DyCo12Ga (Fm-3c)

The starting structure is that of BeLaCu12 (Fm-3c), with La replaced by Dy, Cu replaced by Co, and Be replaced by Ga.

VASP relaxed the atoms and the lattice in PBE, with PBE PAW potentials (Co, Ga_d, Dy_3), a 520 eV cutoff, Gaussian smearing of 0.1 eV and 4×4×4 k-points along the computed cell's own vectors. The spins are collinear and spin–orbit coupling is left out, so no moment has an orbital part. An atom's moment is the part within a sphere round it, so the atoms' moments needn't add up to the cell's. In a test, such moments on V to Ni lay typically 0.2 to 0.4 μB from measured ordered moments.

Computing times, on virtual CPUs of a shared Intel Xeon server
Method | k-points | Work | Runs | Total CPU time
PBE (VASP) | 4×4×4 | 1 cell of 28 atoms, relaxed | 2 | 82 min
A total includes any relaxation, mostly from another method's geometry, and further runs for band edges, spin states, other properties or references, whose cells and meshes can differ.

The 4f electrons of Dy are frozen in the core, as in Dy³⁺, so no computed moment includes theirs. By Hund's rules the free ion has 10 μB, from spin and orbit together, and a crystal's field can lower that. The PBE formation energy is against the pure elements, each relaxed by the same method, and has no fitted corrections. In a test on known compounds, such values lay typically 0.05 eV per atom from measured enthalpies, and over 0.18 in one case of ten. It doesn't show whether the crystal is stable against other compounds.

The crystal is cubic (Fm-3c). Its 28-atom cell in fractional coordinates:
a, b, c = 7.937, 7.937, 7.937 Å; α, β, γ = 60°, 60°, 60°
Co 0.3006 0.061 0.6994
Co 0.6994 0.939 0.3006
Co 0.061 0.3006 0.939
Co 0.939 0.6994 0.061
Co 0.8006 0.439 0.1994
Co 0.1994 0.561 0.8006
Co 0.439 0.8006 0.561
Co 0.561 0.1994 0.439
Co 0.6994 0.3006 0.061
Co 0.3006 0.6994 0.939
Co 0.939 0.061 0.3006
Co 0.061 0.939 0.6994
Co 0.1994 0.8006 0.439
Co 0.8006 0.1994 0.561
Co 0.561 0.439 0.8006
Co 0.439 0.561 0.1994
Co 0.061 0.6994 0.3006
Co 0.939 0.3006 0.6994
Co 0.3006 0.939 0.061
Co 0.6994 0.061 0.939
Co 0.439 0.1994 0.8006
Co 0.561 0.8006 0.1994
Co 0.8006 0.561 0.439
Co 0.1994 0.439 0.561
Ga 0 0 0
Ga 0.5 0.5 0.5
Dy 0.75 0.75 0.75
Dy 0.25 0.25 0.25

Spin moments in μB, without the 4f electrons of Dy, in the same order of atoms:
PBE: 1.55 1.55 1.55 1.55 1.55 1.55 1.55 1.55 1.55 1.55 1.55 1.55 1.55 1.55 1.55 1.55 1.55 1.55 1.55 1.55 1.55 1.55 1.55 1.55 −0.09 −0.09 −0.26 −0.26

Net spin moment of the 28-atom cell, without the 4f electrons of Dy: PBE gives 35.79 μB
Formation energy: PBE gives −0.056 eV/atom
Volume: PBE gives 12.62 Å³ per atom

In PBE the state given has parallel spins, and no gap or one of under 0.1 eV. Its spins started with sizes of 2.5 μB on Co. The crystal was relaxed from a start with parallel spins. No other order was tried, so the true one is left open. The relaxation kept the symmetry of the atoms and their starting spins. Any distortions of under 0.02 Å were then averaged out.